Relaxed structures: InGa2AlP4

One point defect at a time was put into InGa2AlP4: Al vacancy; Ga-on-Al antisite; P-on-In antisite. The perfect cell has 32 atoms. Its lattice was held, and the atoms relaxed.

InGa2AlP4 (Pmm2), relaxed in PBEsol (our DFT code):
{"group": "Pmm2", "cell": {"a": 3.921, "b": 3.926, "c": 11.138}, "sites": [["Al", "1d", 0.5, 0.5, 0.7405], ["Ga", "1a", 0, 0, 0.4996], ["Ga", "1d", 0.5, 0.5, 0.2598], ["In", "1a", 0, 0, 0.0004], ["P", "1b", 0, 0.5, 0.141], ["P", "1b", 0, 0.5, 0.6199], ["P", "1c", 0.5, 0, 0.3796], ["P", "1c", 0.5, 0, 0.8592]]}

A neutral Al vacancy in InGa2AlP4 (Pmm2), 32-atom cell, spin-polarized, relaxed in PBEsol (our DFT code):
{"group": "Fmm2", "cell": {"a": 7.851, "b": 15.683, "c": 22.276}, "sites": [["Al", "4a", 0, 0, 0.2523], ["Al", "8c", 0, 0.2477, 0.7548], ["Ga", "4a", 0, 0, 0.495], ["Ga", "4a", 0, 0, 0.9948], ["Ga", "8c", 0, 0.2496, 0.4949], ["Ga", "16e", 0.2457, 0.1238, 0.8725], ["In", "16e", 0.2495, 0.1202, 0.6275], ["P", "8b", 0.25, 0.25, 0.195], ["P", "8b", 0.25, 0.25, 0.4338], ["P", "8c", 0, 0.1189, 0.811], ["P", "8c", 0, 0.1244, 0.0551], ["P", "8c", 0, 0.1247, 0.5551], ["P", "8c", 0, 0.125, 0.3147], ["P", "8d", 0.2313, 0, 0.7026], ["P", "8d", 0.2498, 0, 0.4345]]}

A neutral Al vacancy in InGa2AlP4 (Pmm2), 32-atom cell, spin-polarized, relaxed in r2SCAN (our DFT code) (doubtful):
{"group": "Fmm2", "cell": {"a": 7.87, "b": 15.722, "c": 22.358}, "sites": [["Al", "4a", 0, 0, 0.2522], ["Al", "8c", 0, 0.2492, 0.2529], ["Ga", "4a", 0, 0, 0.4952], ["Ga", "4a", 0, 0, 0.9947], ["Ga", "8c", 0, 0.25, 0.4952], ["Ga", "16e", 0.2486, 0.124, 0.374], ["In", "16e", 0.2496, 0.1208, 0.6265], ["P", "8b", 0.25, 0.25, 0.1941], ["P", "8b", 0.25, 0.25, 0.4346], ["P", "8c", 0, 0.1244, 0.3141], ["P", "8c", 0, 0.1245, 0.0544], ["P", "8c", 0, 0.125, 0.5545], ["P", "8c", 0, 0.1302, 0.8163], ["P", "8d", 0.2392, 0, 0.6996], ["P", "8d", 0.2495, 0, 0.4347]]}

A neutral Ga-on-Al antisite in InGa2AlP4 (Pmm2), 32-atom cell, relaxed in PBEsol (our DFT code):
{"group": "Fmm2", "cell": {"a": 7.851, "b": 15.683, "c": 22.276}, "sites": [["Al", "4a", 0, 0, 0.2548], ["Al", "8c", 0, 0.2499, 0.7546], ["Ga", "4a", 0, 0, 0.4951], ["Ga", "4a", 0, 0, 0.755], ["Ga", "4a", 0, 0, 0.9951], ["Ga", "8c", 0, 0.25, 0.4951], ["Ga", "16e", 0.2499, 0.1249, 0.8751], ["In", "16e", 0.2499, 0.1249, 0.6248], ["P", "8b", 0.25, 0.25, 0.1954], ["P", "8b", 0.25, 0.25, 0.4351], ["P", "8c", 0, 0.1248, 0.815], ["P", "8c", 0, 0.125, 0.0545], ["P", "8c", 0, 0.125, 0.5545], ["P", "8c", 0, 0.1251, 0.3151], ["P", "8d", 0.2496, 0, 0.6955], ["P", "8d", 0.25, 0, 0.9352]]}

A neutral Ga-on-Al antisite in InGa2AlP4 (Pmm2), 32-atom cell, relaxed in r2SCAN (our DFT code):
{"group": "Fmm2", "cell": {"a": 7.87, "b": 15.722, "c": 22.358}, "sites": [["Al", "4a", 0, 0, 0.255], ["Al", "8c", 0, 0.2499, 0.7547], ["Ga", "4a", 0, 0, 0.495], ["Ga", "4a", 0, 0, 0.7551], ["Ga", "4a", 0, 0, 0.995], ["Ga", "8c", 0, 0.25, 0.995], ["Ga", "16e", 0.25, 0.1249, 0.8751], ["In", "16e", 0.2498, 0.1249, 0.6249], ["P", "8b", 0.25, 0.25, 0.1956], ["P", "8b", 0.25, 0.25, 0.4351], ["P", "8c", 0, 0.125, 0.815], ["P", "8c", 0, 0.125, 0.0544], ["P", "8c", 0, 0.125, 0.5544], ["P", "8c", 0, 0.1251, 0.315], ["P", "8d", 0.2499, 0, 0.6957], ["P", "8d", 0.25, 0, 0.9351]]}

A neutral P-on-In antisite in InGa2AlP4 (Pmm2), 32-atom cell, relaxed in PBEsol (our DFT code):
{"group": "Fmm2", "cell": {"a": 7.851, "b": 15.683, "c": 22.276}, "sites": [["Al", "16e", 0.2499, 0.1238, 0.6292], ["Ga", "4a", 0, 0, 0.2504], ["Ga", "4a", 0, 0, 0.751], ["Ga", "8c", 0, 0.2499, 0.2496], ["Ga", "16e", 0.2494, 0.1248, 0.8706], ["In", "4a", 0, 0, 0.5], ["In", "8c", 0, 0.245, 0.0001], ["P", "4a", 0, 0, 0.9998], ["P", "8b", 0.25, 0.25, 0.1888], ["P", "8b", 0.25, 0.25, 0.4298], ["P", "8c", 0, 0.1158, 0.0689], ["P", "8c", 0, 0.1247, 0.3106], ["P", "8c", 0, 0.1255, 0.8104], ["P", "8c", 0, 0.1274, 0.5697], ["P", "8d", 0.2415, 0, 0.9314], ["P", "8d", 0.2491, 0, 0.6905]]}

A neutral P-on-In antisite in InGa2AlP4 (Pmm2), 32-atom cell, relaxed in vdW-DF3-opt2 (Quantum ESPRESSO):
{"group": "Fmm2", "cell": {"a": 7.89, "b": 15.761, "c": 22.402}, "sites": [["Al", "16e", 0.2494, 0.1239, 0.6294], ["Ga", "4a", 0, 0, 0.2501], ["Ga", "4a", 0, 0, 0.7507], ["Ga", "8c", 0, 0.2498, 0.2495], ["Ga", "16e", 0.2494, 0.1248, 0.8705], ["In", "4a", 0, 0, 0.4998], ["In", "8c", 0, 0.2452, 0.0002], ["P", "4a", 0, 0, 0.0004], ["P", "8b", 0.25, 0.25, 0.1886], ["P", "8b", 0.25, 0.25, 0.4298], ["P", "8c", 0, 0.1169, 0.0698], ["P", "8c", 0, 0.1247, 0.3104], ["P", "8c", 0, 0.1255, 0.8102], ["P", "8c", 0, 0.1271, 0.57], ["P", "8d", 0.2415, 0, 0.9312], ["P", "8d", 0.249, 0, 0.6901]]}

A neutral P-on-In antisite in InGa2AlP4 (Pmm2), 32-atom cell, relaxed in r2SCAN (our DFT code):
{"group": "Fmm2", "cell": {"a": 7.87, "b": 15.722, "c": 22.358}, "sites": [["Al", "16e", 0.2497, 0.1239, 0.6294], ["Ga", "4a", 0, 0, 0.2503], ["Ga", "4a", 0, 0, 0.7508], ["Ga", "8c", 0, 0.2499, 0.2496], ["Ga", "16e", 0.2494, 0.1248, 0.8704], ["In", "4a", 0, 0, 0.4999], ["In", "8c", 0, 0.2456, 0], ["P", "4a", 0, 0, 0.0003], ["P", "8b", 0.25, 0.25, 0.1889], ["P", "8b", 0.25, 0.25, 0.4296], ["P", "8c", 0, 0.1172, 0.0695], ["P", "8c", 0, 0.1248, 0.3104], ["P", "8c", 0, 0.1254, 0.8103], ["P", "8c", 0, 0.127, 0.57], ["P", "8d", 0.2426, 0, 0.9309], ["P", "8d", 0.2491, 0, 0.6904]]}
